Relaxed structures: Cs2PdCl4

In Cs2PdCl4, a fraction x of the Cs atoms was replaced by K. Every composition used one cell of 14 atoms with 4 of these sites, and the atoms and the lattice relaxed.

K2PdCl4 (P4/mmm), relaxed in PBEsol (VASP):
{"group": "P4/mmm", "cell": {"a": 6.985, "c": 4.093}, "sites": [["Cl", "4j", 0.232, 0.232, 0], ["K", "2e", 0, 0.5, 0.5], ["Pd", "1a", 0, 0, 0]]}
